Relaxed structures: Mg4Zn3O7

A uniaxial stress strained Mg4Zn3O7 along [001]. Positive strain is tensile. Indices refer to the conventional cell of the ordered crystal (Cm). On the cubic axes of the simpler crystal in which Mg and Zn aren't told apart, [001] is of the type <111>. The atoms and the rest of the lattice relaxed, so that the only stress is the imposed one.

Mg4Zn3O7 (Cm), -3% uniaxial strain along [001], relaxed in PBEsol (VASP):
{"group": "Cm", "cell": {"a": 13.079, "b": 3.022, "c": 7.118, "beta": 111.25}, "sites": [["Mg", "2a", 0.0726, 0.5, 0.7179], ["Mg", "2a", 0.1414, 0, 0.4277], ["Mg", "2a", 0.2151, 0.5, 0.142], ["Mg", "2a", 0.3565, 0.5, 0.5696], ["O", "2a", 0.0021, 0, 0.5064], ["O", "2a", 0.0742, 0.5, 0.2176], ["O", "2a", 0.1434, 0, 0.9294], ["O", "2a", 0.2121, 0.5, 0.6371], ["O", "2a", 0.2839, 0, 0.3574], ["O", "2a", 0.3564, 0.5, 0.0721], ["O", "2a", 0.428, 0, 0.7799], ["Zn", "2a", 0.2857, 0, 0.8531], ["Zn", "2a", 0.4295, 0, 0.2891], ["Zn", "2a", 0.499, 0.5, 0.0009]]}

Mg4Zn3O7 (Cm), -1.5% uniaxial strain along [001], relaxed in PBEsol (VASP):
{"group": "Cm", "cell": {"a": 13.06, "b": 3.011, "c": 7.228, "beta": 111.61}, "sites": [["Mg", "2a", 0.0729, 0.5, 0.718], ["Mg", "2a", 0.1412, 0, 0.4276], ["Mg", "2a", 0.215, 0.5, 0.1421], ["Mg", "2a", 0.3565, 0.5, 0.5694], ["O", "2a", 0.0021, 0, 0.5066], ["O", "2a", 0.074, 0.5, 0.2176], ["O", "2a", 0.1435, 0, 0.9295], ["O", "2a", 0.2122, 0.5, 0.637], ["O", "2a", 0.2839, 0, 0.3574], ["O", "2a", 0.3565, 0.5, 0.0721], ["O", "2a", 0.428, 0, 0.7796], ["Zn", "2a", 0.2859, 0, 0.8532], ["Zn", "2a", 0.4294, 0, 0.2892], ["Zn", "2a", 0.4989, 0.5, 0.0006]]}

Mg4Zn3O7 (Cm), +1.5% uniaxial strain along [001], relaxed in PBEsol (VASP):
{"group": "Cm", "cell": {"a": 13.034, "b": 2.992, "c": 7.448, "beta": 112.33}, "sites": [["Mg", "2a", 0.0735, 0.5, 0.7183], ["Mg", "2a", 0.1408, 0, 0.4274], ["Mg", "2a", 0.2147, 0.5, 0.1422], ["Mg", "2a", 0.3566, 0.5, 0.5691], ["O", "2a", 0.0021, 0, 0.5071], ["O", "2a", 0.0735, 0.5, 0.2177], ["O", "2a", 0.1436, 0, 0.9297], ["O", "2a", 0.2124, 0.5, 0.6367], ["O", "2a", 0.2839, 0, 0.3572], ["O", "2a", 0.3566, 0.5, 0.0722], ["O", "2a", 0.4281, 0, 0.7792], ["Zn", "2a", 0.2863, 0, 0.8532], ["Zn", "2a", 0.4292, 0, 0.2896], ["Zn", "2a", 0.4987, 0.5, 0.0003]]}

Mg4Zn3O7 (Cm), +3% uniaxial strain along [001], relaxed in PBEsol (VASP):
{"group": "Cm", "cell": {"a": 13.026, "b": 2.983, "c": 7.558, "beta": 112.68}, "sites": [["Mg", "2a", 0.0737, 0.5, 0.7185], ["Mg", "2a", 0.1406, 0, 0.4274], ["Mg", "2a", 0.2146, 0.5, 0.1422], ["Mg", "2a", 0.3566, 0.5, 0.569], ["O", "2a", 0.002, 0, 0.5072], ["O", "2a", 0.0732, 0.5, 0.2178], ["O", "2a", 0.1436, 0, 0.9298], ["O", "2a", 0.2125, 0.5, 0.6366], ["O", "2a", 0.2839, 0, 0.3571], ["O", "2a", 0.3567, 0.5, 0.0722], ["O", "2a", 0.4282, 0, 0.779], ["Zn", "2a", 0.2866, 0, 0.8533], ["Zn", "2a", 0.4291, 0, 0.2897], ["Zn", "2a", 0.4986, 0.5, 0.0002]]}

Mg4Zn3O7 (Cm), +3% uniaxial strain along [001], other dimensions held, relaxed in PBEsol (VASP):
{"group": "Cm", "cell": {"a": 13.101, "b": 3.001, "c": 7.558, "beta": 112.57}, "sites": [["Mg", "2a", 0.0736, 0.5, 0.7185], ["Mg", "2a", 0.1407, 0, 0.4274], ["Mg", "2a", 0.2147, 0.5, 0.1421], ["Mg", "2a", 0.3566, 0.5, 0.5691], ["O", "2a", 0.002, 0, 0.507], ["O", "2a", 0.0732, 0.5, 0.2177], ["O", "2a", 0.1436, 0, 0.9297], ["O", "2a", 0.2125, 0.5, 0.6369], ["O", "2a", 0.284, 0, 0.3571], ["O", "2a", 0.3567, 0.5, 0.0721], ["O", "2a", 0.4281, 0, 0.7793], ["Zn", "2a", 0.2866, 0, 0.8533], ["Zn", "2a", 0.4291, 0, 0.2895], ["Zn", "2a", 0.4986, 0.5, 0.0003]]}
